Relaxed structures: GdPtHgCd

In GdPtHgCd, every Cd atom was replaced by Mg, Zn or Ag. Each began in the structure of GdPtHgCd, and the atoms and the lattice relaxed within its symmetry.

GdPtHgMg (F-43m), held on the lattice of GdPtHgCd, spin-polarized, relaxed in PBE (VASP):
{"group": "F-43m", "cell": {"a": 7.047}, "sites": [["Gd", "4a", 0, 0, 0], ["Hg", "4c", 0.25, 0.25, 0.25], ["Mg", "4b", 0, 0, 0.5], ["Pt", "4d", 0.25, 0.25, 0.75]]}
